Relaxed structures: Al3N2As

In Al3N2As, every As atom was replaced by P or Sb. Each began in the structure of Al3N2As, and the atoms and the lattice relaxed within its symmetry.

Al3N2As (P3m1), relaxed in BEEF-vdW (VASP):
{"group": "P3m1", "cell": {"a": 3.326, "c": 8.748}, "sites": [["Al", "1a", 0, 0, 0.0479], ["Al", "1b", "1/3", "2/3", 0.3294], ["Al", "1c", "2/3", "1/3", 0.6083], ["As", "1a", 0, 0, 0.7637], ["N", "1b", "1/3", "2/3", 0.1091], ["N", "1c", "2/3", "1/3", 0.3916]]}

Al3N2As (P3m1), relaxed in LDA (GPAW):
{"group": "P3m1", "cell": {"a": 3.261, "c": 8.663}, "sites": [["Al", "1a", 0, 0, 0.0482], ["Al", "1b", "1/3", "2/3", 0.3288], ["Al", "1c", "2/3", "1/3", 0.6073], ["As", "1a", 0, 0, 0.7659], ["N", "1b", "1/3", "2/3", 0.1089], ["N", "1c", "2/3", "1/3", 0.391]]}

Al3N2As (P3m1), relaxed in TPSS (VASP):
{"group": "P3m1", "cell": {"a": 3.303, "c": 8.723}, "sites": [["Al", "1a", 0, 0, 0.0481], ["Al", "1b", "1/3", "2/3", 0.3289], ["Al", "1c", "2/3", "1/3", 0.6078], ["As", "1a", 0, 0, 0.7648], ["N", "1b", "1/3", "2/3", 0.109], ["N", "1c", "2/3", "1/3", 0.3914]]}

Al3N2As (P3m1), relaxed in rev-vdW-DF2 (CP2K):
{"group": "P3m1", "cell": {"a": 3.326, "c": 8.724}, "sites": [["Al", "1a", 0, 0, 0.0476], ["Al", "1b", "1/3", "2/3", 0.3292], ["Al", "1c", "2/3", "1/3", 0.609], ["As", "1a", 0, 0, 0.7632], ["N", "1b", "1/3", "2/3", 0.1089], ["N", "1c", "2/3", "1/3", 0.3921]]}

Al3N2P (P3m1), relaxed in BEEF-vdW (VASP):
{"group": "P3m1", "cell": {"a": 3.336, "c": 8.425}, "sites": [["Al", "1a", 0, 0, 0.0363], ["Al", "1b", "1/3", "2/3", 0.3307], ["Al", "1c", "2/3", "1/3", 0.624], ["N", "1b", "1/3", "2/3", 0.1039], ["N", "1c", "2/3", "1/3", 0.3975], ["P", "1a", 0, 0, 0.7575]]}

Al3N2P (P3m1), relaxed in HSE06 (our DFT code):
{"group": "P3m1", "cell": {"a": 3.313, "c": 8.354}, "sites": [["Al", "1a", 0, 0, 0.0366], ["Al", "1b", "1/3", "2/3", 0.3307], ["Al", "1c", "2/3", "1/3", 0.624], ["N", "1b", "1/3", "2/3", 0.1043], ["N", "1c", "2/3", "1/3", 0.3972], ["P", "1a", 0, 0, 0.7572]]}

Al3N2P (P3m1), relaxed in rev-vdW-DF2 (CP2K):
{"group": "P3m1", "cell": {"a": 3.329, "c": 8.421}, "sites": [["Al", "1a", 0, 0, 0.0367], ["Al", "1b", "1/3", "2/3", 0.3307], ["Al", "1c", "2/3", "1/3", 0.6236], ["N", "1b", "1/3", "2/3", 0.104], ["N", "1c", "2/3", "1/3", 0.3975], ["P", "1a", 0, 0, 0.7574]]}

Al3N2Sb (P3m1), unstable to distortion according to a learned potential, relaxed in r2SCAN (our DFT code):
{"group": "P3m1", "cell": {"a": 3.092, "c": 11.349}, "sites": [["Al", "1a", 0, 0, 0.082], ["Al", "1b", "1/3", "2/3", 0.3051], ["Al", "1c", "2/3", "1/3", 0.5265], ["N", "1b", "1/3", "2/3", 0.1375], ["N", "1c", "2/3", "1/3", 0.3579], ["Sb", "1a", 0, 0, 0.841]]}

Al3N2Sb (P3m1), unstable to distortion according to a learned potential, relaxed in PBEsol (our DFT code):
{"group": "P3m1", "cell": {"a": 3.091, "c": 10.915}, "sites": [["Al", "1a", 0, 0, 0.0771], ["Al", "1b", "1/3", "2/3", 0.3095], ["Al", "1c", "2/3", "1/3", 0.5401], ["N", "1b", "1/3", "2/3", 0.1343], ["N", "1c", "2/3", "1/3", 0.3638], ["Sb", "1a", 0, 0, 0.8251]]}

Al3N2Sb (P3m1), unstable to distortion according to a learned potential, relaxed in LDA (GPAW):
{"group": "P3m1", "cell": {"a": 3.071, "c": 10.881}, "sites": [["Al", "1a", 0, 0, 0.0771], ["Al", "1b", "1/3", "2/3", 0.309], ["Al", "1c", "2/3", "1/3", 0.5393], ["N", "1b", "1/3", "2/3", 0.1344], ["N", "1c", "2/3", "1/3", 0.3636], ["Sb", "1a", 0, 0, 0.8267]]}

Al3N2Sb (P3m1), unstable to distortion according to a learned potential, relaxed in TPSS (VASP):
{"group": "P3m1", "cell": {"a": 3.101, "c": 11.041}, "sites": [["Al", "1a", 0, 0, 0.0785], ["Al", "1b", "1/3", "2/3", 0.3086], ["Al", "1c", "2/3", "1/3", 0.537], ["N", "1b", "1/3", "2/3", 0.135], ["N", "1c", "2/3", "1/3", 0.3624], ["Sb", "1a", 0, 0, 0.8286]]}

Al3N2Sb (P3m1), unstable to distortion according to a learned potential, relaxed in HSE06 (our DFT code):
{"group": "P3m1", "cell": {"a": 3.09, "c": 11.011}, "sites": [["Al", "1a", 0, 0, 0.0786], ["Al", "1b", "1/3", "2/3", 0.3082], ["Al", "1c", "2/3", "1/3", 0.536], ["N", "1b", "1/3", "2/3", 0.1352], ["N", "1c", "2/3", "1/3", 0.3621], ["Sb", "1a", 0, 0, 0.8299]]}

Al3N2Sb (P3m1), unstable to distortion according to a learned potential, relaxed in rev-vdW-DF2 (CP2K):
{"group": "P3m1", "cell": {"a": 3.122, "c": 11.235}, "sites": [["Al", "1a", 0, 0, 0.0803], ["Al", "1b", "1/3", "2/3", 0.3067], ["Al", "1c", "2/3", "1/3", 0.5323], ["N", "1b", "1/3", "2/3", 0.1361], ["N", "1c", "2/3", "1/3", 0.3599], ["Sb", "1a", 0, 0, 0.8347]]}

Al3N2Sb (P3m1), held on the lattice of Al3N2As, relaxed in r2SCAN (our DFT code):
{"group": "P3m1", "cell": {"a": 3.317, "c": 8.612}, "sites": [["Al", "1a", 0, 0, 0.0724], ["Al", "1b", "1/3", "2/3", 0.3329], ["Al", "1c", "2/3", "1/3", 0.5815], ["N", "1b", "1/3", "2/3", 0.1154], ["N", "1c", "2/3", "1/3", 0.3707], ["Sb", "1a", 0, 0, 0.777]]}

Al3N2Sb (P3m1), held on the lattice of Al3N2As, relaxed in PBEsol (our DFT code):
{"group": "P3m1", "cell": {"a": 3.283, "c": 8.718}, "sites": [["Al", "1a", 0, 0, 0.0753], ["Al", "1b", "1/3", "2/3", 0.3318], ["Al", "1c", "2/3", "1/3", 0.5773], ["N", "1b", "1/3", "2/3", 0.1156], ["N", "1c", "2/3", "1/3", 0.3678], ["Sb", "1a", 0, 0, 0.7822]]}

Al3N2Sb (P3m1), held on the lattice of Al3N2As, relaxed in LDA (GPAW):
{"group": "P3m1", "cell": {"a": 3.261, "c": 8.663}, "sites": [["Al", "1a", 0, 0, 0.074], ["Al", "1b", "1/3", "2/3", 0.3316], ["Al", "1c", "2/3", "1/3", 0.5787], ["N", "1b", "1/3", "2/3", 0.1153], ["N", "1c", "2/3", "1/3", 0.3687], ["Sb", "1a", 0, 0, 0.7817]]}

Al3N2Sb (P3m1), held on the lattice of Al3N2As, relaxed in TPSS (VASP):
{"group": "P3m1", "cell": {"a": 3.303, "c": 8.721}, "sites": [["Al", "1a", 0, 0, 0.076], ["Al", "1b", "1/3", "2/3", 0.3321], ["Al", "1c", "2/3", "1/3", 0.5769], ["N", "1b", "1/3", "2/3", 0.1156], ["N", "1c", "2/3", "1/3", 0.3676], ["Sb", "1a", 0, 0, 0.7818]]}

Al3N2Sb (P3m1), held on the lattice of Al3N2As, relaxed in HSE06 (our DFT code):
{"group": "P3m1", "cell": {"a": 3.332, "c": 8.555}, "sites": [["Al", "1a", 0, 0, 0.0701], ["Al", "1b", "1/3", "2/3", 0.3316], ["Al", "1c", "2/3", "1/3", 0.5863], ["N", "1b", "1/3", "2/3", 0.1139], ["N", "1c", "2/3", "1/3", 0.3744], ["Sb", "1a", 0, 0, 0.7737]]}

Al3N2Sb (P3m1), held on the lattice of Al3N2As, relaxed in rev-vdW-DF2 (CP2K):
{"group": "P3m1", "cell": {"a": 3.325, "c": 8.725}, "sites": [["Al", "1a", 0, 0, 0.075], ["Al", "1b", "1/3", "2/3", 0.3325], ["Al", "1c", "2/3", "1/3", 0.5781], ["N", "1b", "1/3", "2/3", 0.1158], ["N", "1c", "2/3", "1/3", 0.3685], ["Sb", "1a", 0, 0, 0.7801]]}
